Relaxed structures: YPt3Ni2

One point defect at a time was put into YPt3Ni2: Ni vacancy; H interstitial. The perfect cell has 36 atoms. Its lattice was held, and the atoms relaxed.

YPt3Ni2 (P6/mmm), relaxed in r2SCAN:
{"group": "P6/mmm", "cell": {"a": 5.265, "c": 4.047}, "sites": [["Ni", "2c", "1/3", "2/3", 0], ["Pt", "3g", 0, 0.5, 0.5], ["Y", "1a", 0, 0, 0]]}

YPt3Ni2 (P6/mmm), relaxed in PBEsol:
{"group": "P6/mmm", "cell": {"a": 5.231, "c": 4.037}, "sites": [["Ni", "2c", "1/3", "2/3", 0], ["Pt", "3g", 0, 0.5, 0.5], ["Y", "1a", 0, 0, 0]]}

A neutral Ni vacancy in YPt3Ni2 (P6/mmm), 36-atom cell, relaxed in r2SCAN:
{"group": "R32", "cell": {"a": 9.119, "c": 24.28}, "sites": [["Ni", "3a", 0, 0, 0], ["Ni", "6c", 0, 0, 0.1665], ["Ni", "6c", 0, 0, 0.334], ["Ni", "9d", 0, 0.3345, 0], ["Ni", "9e", 0, 0.3361, 0.5], ["Pt", "18f", 0.0111, 0.1705, 0.4178], ["Pt", "18f", 0.0112, 0.1722, 0.75], ["Pt", "18f", 0.0126, 0.1732, 0.0833], ["Y", "9d", 0, 0.6684, 0], ["Y", "9e", 0, 0.678, 0.5]]}

A neutral Ni vacancy in YPt3Ni2 (P6/mmm), 36-atom cell, relaxed in PBEsol:
{"group": "R32", "cell": {"a": 9.06, "c": 24.224}, "sites": [["Ni", "3b", 0, 0, 0.5], ["Ni", "6c", 0, 0, 0.1657], ["Ni", "6c", 0, 0, 0.3335], ["Ni", "9d", 0, 0.3375, 0], ["Ni", "9e", 0, 0.3354, 0.5], ["Pt", "18f", 0.0078, 0.1704, 0.2499], ["Pt", "18f", 0.0082, 0.1692, 0.9182], ["Pt", "18f", 0.0089, 0.1715, 0.5831], ["Y", "9d", 0, 0.6767, 0], ["Y", "9e", 0, 0.6684, 0.5]]}

A neutral H interstitial in YPt3Ni2 (P6/mmm), 36-atom cell, relaxed in r2SCAN:
{"group": "C2", "cell": {"a": 15.795, "b": 9.119, "c": 9.655, "beta": 123.05}, "sites": [["H", "2a", 0, 0.8795, 0], ["Ni", "4c", 0.0834, 0.0847, 0.2499], ["Ni", "4c", 0.0835, 0.582, 0.75], ["Ni", "4c", 0.0838, 0.4158, 0.2499], ["Ni", "4c", 0.0851, 0.913, 0.749], ["Ni", "4c", 0.2478, 0.4134, 0.7493], ["Ni", "4c", 0.25, 0.581, 0.2511], ["Pt", "2a", 0, 0.25, 0], ["Pt", "2b", 0, 0.7481, 0.5], ["Pt", "4c", 0.0826, 0.9982, 0.4977], ["Pt", "4c", 0.083, 0.4982, 0.4993], ["Pt", "4c", 0.0837, 0.4984, 0.9996], ["Pt", "4c", 0.0856, 0.9977, 0.9996], ["Pt", "4c", 0.1665, 0.2484, 0.4996], ["Pt", "4c", 0.169, 0.7483, 0.0006], ["Pt", "4c", 0.2494, 0.9984, 0.4978], ["Pt", "4c", 0.2495, 0.0023, 0.9994], ["Y", "4c", 0.0834, 0.248, 0.7508], ["Y", "4c", 0.0868, 0.7438, 0.2604], ["Y", "4c", 0.2488, 0.2482, 0.2471]]}

A neutral H interstitial in YPt3Ni2 (P6/mmm), 36-atom cell, relaxed in PBEsol:
{"group": "C2", "cell": {"a": 15.692, "b": 9.06, "c": 9.621, "beta": 122.93}, "sites": [["H", "2b", 0, 0.3742, 0.5], ["Ni", "4c", 0.0834, 0.5844, 0.75], ["Ni", "4c", 0.0835, 0.0821, 0.25], ["Ni", "4c", 0.0838, 0.9159, 0.7499], ["Ni", "4c", 0.0848, 0.4135, 0.2491], ["Ni", "4c", 0.2481, 0.9137, 0.2494], ["Ni", "4c", 0.25, 0.0812, 0.7509], ["Pt", "2a", 0, 0.2482, 0], ["Pt", "2b", 0, 0.7501, 0.5], ["Pt", "4c", 0.0828, 0.4984, 0.9981], ["Pt", "4c", 0.083, 0.9984, 0.9994], ["Pt", "4c", 0.0836, 0.9985, 0.4996], ["Pt", "4c", 0.0853, 0.498, 0.4997], ["Pt", "4c", 0.1665, 0.7485, 0.9996], ["Pt", "4c", 0.1685, 0.2483, 0.5005], ["Pt", "4c", 0.2494, 0.4985, 0.998], ["Pt", "4c", 0.2495, 0.5021, 0.4995], ["Y", "4c", 0.0836, 0.7482, 0.2511], ["Y", "4c", 0.087, 0.2446, 0.761], ["Y", "4c", 0.2489, 0.7483, 0.7471]]}
